Relaxed structures: LaPd9In2

In LaPd9In2, one In atom in 4 was replaced by Mg, Ga or Cd. All runs used one cell of 24 atoms, in which the atoms and the lattice relaxed.

LaPd9In2 (P4/mmm), relaxed in HSE06:
{"group": "P4/mmm", "cell": {"a": 4.098, "c": 12.091}, "sites": [["In", "2g", 0, 0, 0.3418], ["La", "1a", 0, 0, 0], ["Pd", "1c", 0.5, 0.5, 0], ["Pd", "2e", 0, 0.5, 0.5], ["Pd", "2h", 0.5, 0.5, 0.3357], ["Pd", "4i", 0, 0.5, 0.1784]]}

LaPd9In2 (P4/mmm), relaxed in HSEsol:
{"group": "P4/mmm", "cell": {"a": 4.051, "c": 11.945}, "sites": [["In", "2g", 0, 0, 0.3416], ["La", "1a", 0, 0, 0], ["Pd", "1c", 0.5, 0.5, 0], ["Pd", "2e", 0, 0.5, 0.5], ["Pd", "2h", 0.5, 0.5, 0.3359], ["Pd", "4i", 0, 0.5, 0.1784]]}

Mg substituting for In in LaPd9In2 (P4/mmm), 1 in 4, relaxed in r2SCAN:
{"group": "I4mm", "cell": {"a": 5.801, "c": 23.895}, "sites": [["In", "2a", 0, 0, 0.328], ["In", "2a", 0, 0, 0.6706], ["In", "2a", 0, 0, 0.8295], ["La", "2a", 0, 0, 0.5013], ["La", "2a", 0, 0, 0.9997], ["Mg", "2a", 0, 0, 0.1711], ["Pd", "4b", 0, 0.5, 0.0002], ["Pd", "4b", 0, 0.5, 0.1689], ["Pd", "4b", 0, 0.5, 0.3306], ["Pd", "8c", 0.2482, 0.2482, 0.0907], ["Pd", "8c", 0.2489, 0.2489, 0.41], ["Pd", "8c", 0.2498, 0.2498, 0.2494]]}

Mg substituting for In in LaPd9In2 (P4/mmm), 1 in 4, relaxed in PBEsol:
{"group": "I4mm", "cell": {"a": 5.739, "c": 23.764}, "sites": [["In", "2a", 0, 0, 0.3286], ["In", "2a", 0, 0, 0.6703], ["In", "2a", 0, 0, 0.8298], ["La", "2a", 0, 0, 0.5012], ["La", "2a", 0, 0, 0.9997], ["Mg", "2a", 0, 0, 0.1706], ["Pd", "4b", 0, 0.5, 0.0001], ["Pd", "4b", 0, 0.5, 0.1689], ["Pd", "4b", 0, 0.5, 0.3307], ["Pd", "8c", 0.2484, 0.2484, 0.09], ["Pd", "8c", 0.249, 0.249, 0.4106], ["Pd", "8c", 0.2498, 0.2498, 0.2494]]}

Mg substituting for In in LaPd9In2 (P4/mmm), 1 in 4, relaxed in HSE06:
{"group": "I4mm", "cell": {"a": 5.79, "c": 24.073}, "sites": [["In", "2a", 0, 0, 0.3278], ["In", "2a", 0, 0, 0.6707], ["In", "2a", 0, 0, 0.8293], ["La", "2a", 0, 0, 0.5014], ["La", "2a", 0, 0, 0.9999], ["Mg", "2a", 0, 0, 0.171], ["Pd", "4b", 0, 0.5, 0.0002], ["Pd", "4b", 0, 0.5, 0.1681], ["Pd", "4b", 0, 0.5, 0.3316], ["Pd", "8c", 0.2487, 0.2487, 0.0897], ["Pd", "8c", 0.2491, 0.2491, 0.4108], ["Pd", "8c", 0.2499, 0.2499, 0.7495]]}

Ga substituting for In in LaPd9In2 (P4/mmm), 1 in 4, relaxed in r2SCAN:
{"group": "I4mm", "cell": {"a": 5.809, "c": 23.7}, "sites": [["Ga", "2a", 0, 0, 0.1718], ["In", "2a", 0, 0, 0.3292], ["In", "2a", 0, 0, 0.6702], ["In", "2a", 0, 0, 0.8268], ["La", "2a", 0, 0, 0.5019], ["La", "2a", 0, 0, 0.9998], ["Pd", "4b", 0, 0.5, 0.0012], ["Pd", "4b", 0, 0.5, 0.169], ["Pd", "4b", 0, 0.5, 0.33], ["Pd", "8c", 0.2444, 0.2444, 0.0925], ["Pd", "8c", 0.2454, 0.2454, 0.2475], ["Pd", "8c", 0.2496, 0.2496, 0.91]]}

Ga substituting for In in LaPd9In2 (P4/mmm), 1 in 4, relaxed in PBEsol:
{"group": "I4mm", "cell": {"a": 5.743, "c": 23.596}, "sites": [["Ga", "2a", 0, 0, 0.1713], ["In", "2a", 0, 0, 0.3297], ["In", "2a", 0, 0, 0.6699], ["In", "2a", 0, 0, 0.8273], ["La", "2a", 0, 0, 0.5017], ["La", "2a", 0, 0, 0.9999], ["Pd", "4b", 0, 0.5, 0.0012], ["Pd", "4b", 0, 0.5, 0.169], ["Pd", "4b", 0, 0.5, 0.33], ["Pd", "8c", 0.2447, 0.2447, 0.0917], ["Pd", "8c", 0.2457, 0.2457, 0.2476], ["Pd", "8c", 0.2495, 0.2495, 0.9106]]}

Ga substituting for In in LaPd9In2 (P4/mmm), 1 in 4, relaxed in HSE06:
{"group": "I4mm", "cell": {"a": 5.795, "c": 23.88}, "sites": [["Ga", "2a", 0, 0, 0.172], ["In", "2a", 0, 0, 0.329], ["In", "2a", 0, 0, 0.6702], ["In", "2a", 0, 0, 0.8267], ["La", "2a", 0, 0, 0.0001], ["La", "2a", 0, 0, 0.5019], ["Pd", "4b", 0, 0.5, 0.0012], ["Pd", "4b", 0, 0.5, 0.1681], ["Pd", "4b", 0, 0.5, 0.331], ["Pd", "8c", 0.2451, 0.2451, 0.0916], ["Pd", "8c", 0.2457, 0.2457, 0.2476], ["Pd", "8c", 0.2497, 0.2497, 0.9107]]}

Cd substituting for In in LaPd9In2 (P4/mmm), 1 in 4, relaxed in r2SCAN:
{"group": "I4mm", "cell": {"a": 5.806, "c": 24.01}, "sites": [["Cd", "2a", 0, 0, 0.1709], ["In", "2a", 0, 0, 0.3285], ["In", "2a", 0, 0, 0.6708], ["In", "2a", 0, 0, 0.8298], ["La", "2a", 0, 0, 0], ["La", "2a", 0, 0, 0.5004], ["Pd", "4b", 0, 0.5, 0.1688], ["Pd", "4b", 0, 0.5, 0.3313], ["Pd", "4b", 0, 0.5, 0.4996], ["Pd", "8c", 0.2486, 0.2486, 0.7504], ["Pd", "8c", 0.2493, 0.2493, 0.41], ["Pd", "8c", 0.2494, 0.2494, 0.5897]]}

Cd substituting for In in LaPd9In2 (P4/mmm), 1 in 4, relaxed in PBEsol:
{"group": "I4mm", "cell": {"a": 5.742, "c": 23.87}, "sites": [["Cd", "2a", 0, 0, 0.1704], ["In", "2a", 0, 0, 0.3291], ["In", "2a", 0, 0, 0.6704], ["In", "2a", 0, 0, 0.83], ["La", "2a", 0, 0, 0], ["La", "2a", 0, 0, 0.5003], ["Pd", "4b", 0, 0.5, 0.1688], ["Pd", "4b", 0, 0.5, 0.3313], ["Pd", "4b", 0, 0.5, 0.4997], ["Pd", "8c", 0.249, 0.249, 0.7503], ["Pd", "8c", 0.2495, 0.2495, 0.4106], ["Pd", "8c", 0.2496, 0.2496, 0.5891]]}

Cd substituting for In in LaPd9In2 (P4/mmm), 1 in 4, relaxed in HSE06:
{"group": "I4mm", "cell": {"a": 5.792, "c": 24.219}, "sites": [["Cd", "2a", 0, 0, 0.1708], ["In", "2a", 0, 0, 0.3283], ["In", "2a", 0, 0, 0.6707], ["In", "2a", 0, 0, 0.8298], ["La", "2a", 0, 0, 0.0001], ["La", "2a", 0, 0, 0.5005], ["Pd", "4b", 0, 0.5, 0.1678], ["Pd", "4b", 0, 0.5, 0.3324], ["Pd", "4b", 0, 0.5, 0.4995], ["Pd", "8c", 0.2482, 0.2482, 0.7506], ["Pd", "8c", 0.2491, 0.2491, 0.5886], ["Pd", "8c", 0.2494, 0.2494, 0.4108]]}

Cd substituting for In in LaPd9In2 (P4/mmm), 1 in 4, relaxed in HSEsol:
{"group": "I4mm", "cell": {"a": 5.727, "c": 23.906}, "sites": [["Cd", "2a", 0, 0, 0.1707], ["In", "2a", 0, 0, 0.3284], ["In", "2a", 0, 0, 0.6706], ["In", "2a", 0, 0, 0.8298], ["La", "2a", 0, 0, 0.0001], ["La", "2a", 0, 0, 0.5005], ["Pd", "4b", 0, 0.5, 0.1681], ["Pd", "4b", 0, 0.5, 0.3321], ["Pd", "4b", 0, 0.5, 0.4996], ["Pd", "8c", 0.2484, 0.2484, 0.7505], ["Pd", "8c", 0.2493, 0.2493, 0.5887], ["Pd", "8c", 0.2494, 0.2494, 0.4108]]}
